Relaxed structures: Mn2Ni9Sb

In Mn2Ni9Sb, one Sb atom in 4 was replaced by Si, Sn or Pb. All runs used one cell of 48 atoms, in which the atoms and the lattice relaxed.

Mn2Ni9Sb (P4/mmm), spin-polarized, relaxed in r2SCAN (doubtful):
{"group": "P4/mmm", "cell": {"a": 3.613, "c": 10.728}, "sites": [["Mn", "2g", 0, 0, 0.3397], ["Ni", "1c", 0.5, 0.5, 0], ["Ni", "2e", 0, 0.5, 0.5], ["Ni", "2h", 0.5, 0.5, 0.3366], ["Ni", "4i", 0, 0.5, 0.1762], ["Sb", "1a", 0, 0, 0]]}

Si substituting for Sb in Mn2Ni9Sb (P4/mmm), 1 in 4, spin-polarized, relaxed in PBEsol:
{"group": "I4/mmm", "cell": {"a": 7.117, "c": 21.168}, "sites": [["Mn", "4e", 0, 0, 0.1701], ["Mn", "4e", 0, 0, 0.3305], ["Mn", "8g", 0, 0.5, 0.1686], ["Ni", "8h", 0.239, 0.239, 0], ["Ni", "16m", 0.2493, 0.2493, 0.168], ["Ni", "16n", 0, 0.2431, 0.0866], ["Ni", "16n", 0, 0.2507, 0.2502], ["Ni", "16n", 0, 0.2507, 0.4124], ["Sb", "2b", 0, 0, 0.5], ["Sb", "4c", 0, 0.5, 0], ["Si", "2a", 0, 0, 0]]}

Si substituting for Sb in Mn2Ni9Sb (P4/mmm), 1 in 4, spin-polarized, relaxed in r2SCAN (doubtful):
{"group": "I4/mmm", "cell": {"a": 7.179, "c": 21.396}, "sites": [["Mn", "4e", 0, 0, 0.17], ["Mn", "4e", 0, 0, 0.3308], ["Mn", "8g", 0, 0.5, 0.1682], ["Ni", "8h", 0.2386, 0.2386, 0], ["Ni", "16m", 0.2493, 0.2493, 0.1674], ["Ni", "16n", 0, 0.2423, 0.0856], ["Ni", "16n", 0, 0.2506, 0.4133], ["Ni", "16n", 0, 0.251, 0.2502], ["Sb", "2b", 0, 0, 0.5], ["Sb", "4c", 0, 0.5, 0], ["Si", "2a", 0, 0, 0]]}

Sn substituting for Sb in Mn2Ni9Sb (P4/mmm), 1 in 4, spin-polarized, relaxed in PBEsol:
{"group": "I4/mmm", "cell": {"a": 7.164, "c": 21.211}, "sites": [["Mn", "4e", 0, 0, 0.1696], ["Mn", "4e", 0, 0, 0.3299], ["Mn", "8g", 0, 0.5, 0.17], ["Ni", "8h", 0.2491, 0.2491, 0.5], ["Ni", "16m", 0.25, 0.25, 0.3312], ["Ni", "16n", 0, 0.2499, 0.25], ["Ni", "16n", 0, 0.2499, 0.411], ["Ni", "16n", 0, 0.2506, 0.0889], ["Sb", "2b", 0, 0, 0.5], ["Sb", "4c", 0, 0.5, 0], ["Sn", "2a", 0, 0, 0]]}

Sn substituting for Sb in Mn2Ni9Sb (P4/mmm), 1 in 4, spin-polarized, relaxed in r2SCAN (doubtful):
{"group": "I4/mmm", "cell": {"a": 7.224, "c": 21.454}, "sites": [["Mn", "4e", 0, 0, 0.1694], ["Mn", "4e", 0, 0, 0.3301], ["Mn", "8g", 0, 0.5, 0.1699], ["Ni", "8h", 0.2492, 0.2492, 0.5], ["Ni", "16m", 0.25, 0.25, 0.3318], ["Ni", "16n", 0, 0.2498, 0.2499], ["Ni", "16n", 0, 0.2499, 0.4118], ["Ni", "16n", 0, 0.2505, 0.0881], ["Sb", "2b", 0, 0, 0.5], ["Sb", "4c", 0, 0.5, 0], ["Sn", "2a", 0, 0, 0]]}

Pb substituting for Sb in Mn2Ni9Sb (P4/mmm), 1 in 4, spin-polarized, relaxed in PBEsol:
{"group": "I4/mmm", "cell": {"a": 7.178, "c": 21.246}, "sites": [["Mn", "4e", 0, 0, 0.1697], ["Mn", "4e", 0, 0, 0.3297], ["Mn", "8g", 0, 0.5, 0.1706], ["Ni", "8h", 0.246, 0.246, 0.5], ["Ni", "16m", 0.2497, 0.2497, 0.3309], ["Ni", "16n", 0, 0.2496, 0.4107], ["Ni", "16n", 0, 0.2497, 0.2499], ["Ni", "16n", 0, 0.2533, 0.09], ["Pb", "2a", 0, 0, 0], ["Sb", "2b", 0, 0, 0.5], ["Sb", "4c", 0, 0.5, 0]]}

Pb substituting for Sb in Mn2Ni9Sb (P4/mmm), 1 in 4, spin-polarized, relaxed in r2SCAN (doubtful):
{"group": "I4/mmm", "cell": {"a": 7.238, "c": 21.5}, "sites": [["Mn", "4e", 0, 0, 0.1694], ["Mn", "4e", 0, 0, 0.33], ["Mn", "8g", 0, 0.5, 0.1705], ["Ni", "8h", 0.2459, 0.2459, 0.5], ["Ni", "16m", 0.2497, 0.2497, 0.3314], ["Ni", "16n", 0, 0.2494, 0.2499], ["Ni", "16n", 0, 0.2496, 0.4114], ["Ni", "16n", 0, 0.2534, 0.0892], ["Pb", "2a", 0, 0, 0], ["Sb", "2b", 0, 0, 0.5], ["Sb", "4c", 0, 0.5, 0]]}
